Relaxed structures: Sc7CBr12

The amount of Bi in Sc7CBr12 was varied, by putting it in place of one Sc atom (6-fold site) in cells of 40 and 20 atoms. In each cell the atoms and the lattice relaxed.

Bi substituting for Sc (6-fold site) in Sc7CBr12 (R3), 7.14% Bi, relaxed in r2SCAN:
40
Lattice="6.8836 4.0109 -6.372 -6.8696 4.0316 -6.343 -0.0252 8.0241 6.3457" pbc="T T T"
Sc -1.345 6.676 -9.06
Sc 1.887 7.52 -9.049
Sc -0.453 9.921 -9.043
Br 1.161 11.679 -7.912
Br 2.616 5.264 -7.839
Br -3.676 7.127 -7.835
C 0.024 8.042 -7.815
Sc 0.454 6.235 -6.382
Sc -1.823 8.572 -6.391
Sc 1.337 9.322 -6.34
Br -1.787 5.966 -4.974
Br -0.406 10.815 -4.993
Br 2.452 7.251 -4.92
Br 4.877 4.581 -4.551
Br 0.548 14.063 -4.569
Br 0.993 3.657 -4.462
Br -5.342 5.502 -4.53
Br -4.184 9.393 -4.517
Br 3.233 10.954 -4.42
Bi -0.571 8.261 -3.851
Br 4.187 6.696 -1.46
Br -0.892 12.377 -1.526
Br -3.233 5.042 -1.385
Br -0.55 2.217 -1.33
Br 5.269 10.399 -1.338
Br -4.655 11.437 -1.336
Br 0.472 5.95 -1.14
Br 1.503 9.542 -1.111
Br -2.217 8.655 -0.949
Sc -6.865 12.062 -0.01
Sc 1.791 7.519 0.549
Sc -1.362 6.673 0.61
Sc -0.478 9.845 0.625
Br -0.952 4.334 1.941
C -0.003 8.008 1.877
Br 3.641 9.012 1.914
Br -2.685 10.673 2
Sc 0.488 6.217 3.253
Sc -1.781 8.472 3.286
Sc 1.308 9.323 3.259

Bi substituting for Sc (6-fold site) in Sc7CBr12 (R3), 7.14% Bi, relaxed in PBEsol:
40
Lattice="6.77 3.9426 -6.2105 -6.7413 3.9322 -6.1856 -0.0053 7.8729 6.1968" pbc="T T T"
Sc -1.336 6.545 -8.826
Sc 1.868 7.36 -8.819
Sc -0.446 9.723 -8.816
Br 1.145 11.474 -7.66
Br 2.611 5.141 -7.594
Br -3.636 6.99 -7.606
C 0.034 7.874 -7.591
Sc -6.723 3.937 -6.176
Sc 0.46 6.081 -6.216
Sc -1.758 8.396 -6.203
Sc 1.346 9.15 -6.194
Br -1.798 5.905 -4.778
Br -0.451 10.547 -4.787
Br 2.41 7.124 -4.661
Br 4.751 4.517 -4.45
Br 0.991 3.637 -4.387
Br -5.229 5.403 -4.42
Br -4.024 9.141 -4.39
Br 0.561 13.733 -4.44
Br 3.152 10.772 -4.338
Bi -0.339 8.008 -3.637
Br 4.103 6.615 -1.378
Br -0.901 12.098 -1.427
Br -0.545 2.195 -1.316
Br -3.121 4.903 -1.318
Br 5.187 10.199 -1.318
Br -4.535 11.2 -1.301
Br 0.5 5.813 -1.174
Br 1.514 9.36 -1.159
Br -2.162 8.483 -1.025
Sc 1.81 7.361 0.52
Sc -1.33 6.539 0.567
Sc -0.454 9.678 0.569
C 0.021 7.858 1.823
Br 3.63 8.867 1.841
Br -0.93 4.218 1.864
Br -2.647 10.503 1.906
Sc 0.506 6.079 3.163
Sc -1.751 8.327 3.184
Sc 1.323 9.165 3.165

Bi substituting for Sc (6-fold site) in Sc7CBr12 (R3), 7.14% Bi, relaxed in HISS:
40
Lattice="6.8444 4.0506 -6.4664 -6.8717 4.1999 -6.4007 -0.117 8.0925 6.3334" pbc="T T T"
Sc -1.303 6.824 -9.201
Sc 1.808 7.641 -9.172
Sc -0.514 10.08 -9.174
Br 1.073 11.895 -8.152
Br 2.57 5.358 -8.033
Br -3.614 7.263 -7.893
C -0.025 8.277 -7.945
Sc 0.463 6.419 -6.623
Sc -1.861 8.857 -6.519
Sc 1.222 9.516 -6.406
Br -0.598 11.126 -5.281
Br 2.415 7.327 -5.158
Br -1.573 6.092 -5.042
Br 0.425 14.322 -4.775
Br 4.871 4.553 -4.642
Br -5.351 5.604 -4.57
Br -4.322 9.703 -4.616
Br 3.119 11.073 -4.538
Br 1.009 3.638 -4.36
Bi -0.633 8.603 -4.035
Br 4.088 6.674 -1.669
Br -0.983 12.604 -1.675
Br -3.333 5.208 -1.424
Br 5.103 10.509 -1.447
Br -4.737 11.649 -1.425
Br -0.572 2.219 -1.255
Br 0.363 6.087 -1.194
Br 1.404 9.698 -1.049
Br -2.251 8.773 -0.888
Sc -6.95 12.267 -0.129
Sc 1.644 7.62 0.514
Sc -1.431 6.734 0.602
Sc -0.544 9.959 0.701
Br -1.016 4.422 1.906
C -0.088 8.061 1.851
Br 3.48 9.071 1.935
Br -2.739 10.808 2.034
Sc 0.348 6.309 3.237
Sc -1.844 8.571 3.292
Sc 1.147 9.404 3.28

Bi substituting for Sc (6-fold site) in Sc7CBr12 (R3), 14.3% Bi, relaxed in r2SCAN:
20
Lattice="6.8958 -4.1499 -3.3581 -6.7845 -3.987 -3.3216 -0.0863 8.0892 -3.2811" pbc="T T T"
Br 0.515 -1.987 -7.756
Br 1.519 1.488 -7.651
Br -2.124 0.574 -7.537
Sc -1.336 -1.409 -5.986
Sc 1.848 -0.524 -6.01
Sc -0.479 1.822 -5.922
Br 2.68 -2.761 -4.852
Br 1.091 3.628 -4.828
Br -0.819 -3.738 -4.745
C 0.02 -0.046 -4.665
Br -2.741 2.615 -4.666
Br -3.645 -1.128 -4.641
Br 3.614 0.999 -4.602
Sc 0.517 -1.878 -3.27
Sc -1.856 0.497 -3.206
Sc 1.316 1.283 -3.131
Br -0.498 2.867 -1.935
Br -1.626 -2.083 -1.767
Br 2.46 -0.895 -1.828
Bi -0.529 0.387 -0.695

Bi substituting for Sc (6-fold site) in Sc7CBr12 (R3), 14.3% Bi, relaxed in PBEsol:
20
Lattice="6.766 -4.014 -3.2561 -6.6979 -3.937 -3.2057 -0.0327 7.9167 -3.1887" pbc="T T T"
Br 0.505 -1.978 -7.575
Br 1.5 1.475 -7.508
Br -2.113 0.579 -7.385
Sc 1.836 -0.514 -5.852
Sc -1.332 -1.368 -5.808
Sc -0.468 1.817 -5.782
Br 1.093 3.606 -4.658
Br -0.828 -3.69 -4.586
Br 2.673 -2.709 -4.638
Br -3.623 -1.061 -4.498
C 0.03 -0.026 -4.528
Br 3.608 0.996 -4.486
Br -2.709 2.604 -4.512
Sc 0.509 -1.83 -3.146
Sc -1.796 0.488 -3.113
Sc 1.329 1.274 -3.083
Br -0.498 2.744 -1.814
Br -1.68 -2.035 -1.688
Br 2.432 -0.809 -1.665
Bi -0.444 0.264 -0.574
